Computed properties of Mg3Hf5ZrN3 (Cm)

This crystal was derived from MgZr2N (C2/m) by replacing 83.3% of the Zr by Hf in an ordered pattern.

How was it computed?
We optimised the atoms and lattice with plane-wave PBEsol in our DFT code, keeping the symmetry. For comparison we relaxed it with the hybrid HSE06 (our DFT code), the machine-learned potential PET-OMAD-S and r2SCAN (our DFT code).

Computing times, on virtual CPUs of a shared Intel Xeon server
Method | k-points | One run
PBEsol (our DFT code) | 7×7×4 | 4.9 min on 2 CPUs
r2SCAN (our DFT code) | 7×7×4 | 4.6 min on 2 CPUs
OFR2 (VASP) | 7×7×4 | not given
HISS (our DFT code) | 7×7×4 | 3.5 min on 16 CPUs
HSE06 (our DFT code) | 7×7×4 | 3.4 min on 16 CPUs
PET-OMAD-S | n/a | under 1 s on 1 CPU
One run is the wall time to compute the 12-atom cell from scratch, at fixed geometry with those k-points, plus any analysis of its bands, orbitals and charges, which differs between methods.

HSE06 tends to make a metal's bands too wide and its moments too large, so a GGA is often nearer to measurement. The density of states is a broadened average over interpolated bands, and can be 20% or more from the value at the Fermi level itself.

Where are the atoms?
The crystal is monoclinic (Cm). Its primitive cell in extended XYZ format, in Å:
12
Lattice="-1.3396 5.392 0 -0.6698 2.696 4.8165 7.8487 0.0207 0" pbc="T T T"
N 3.263 2.719 0.017
N 2.593 5.415 1.588
N 3.272 2.69 3.211
Mg 6.501 5.405 0.011
Mg 7.171 2.709 1.595
Mg 6.504 5.423 3.211
Hf 4.223 3.908 4.806
Hf 4.223 3.908 1.616
Hf 3.559 6.586 3.211
Hf 0.95 6.904 4.816
Hf 2.29 1.512 1.606
Zr 1.592 4.201 3.211

What does the calculation predict?
Formation energy (eV/atom): PBEsol gives −0.929, HSE06 gives −0.893, PET-OMAD-S gives −0.970, r2SCAN gives −0.936
Volume per atom (Å³): PBEsol gives 17.00, HSE06 gives 17.34, PET-OMAD-S gives 16.85, r2SCAN gives 17.31
Bulk modulus (GPa): PBEsol gives 111, PET-OMAD-S gives 104
Density of states within 0.4 eV of E_F (states/eV per atom): PBEsol gives 0.56, HSE06 gives 0.39, r2SCAN gives 0.50
Shear modulus (GPa): PBEsol gives 48, PET-OMAD-S gives 62
Debye temperature from elasticity (K): PBEsol gives 301, PET-OMAD-S gives 338

It has no band gap in PBEsol. It has none in HISS or HSE06 either.

What is known of its stability?
At 0 K, PBEsol finds no imaginary vibration at the zone centre.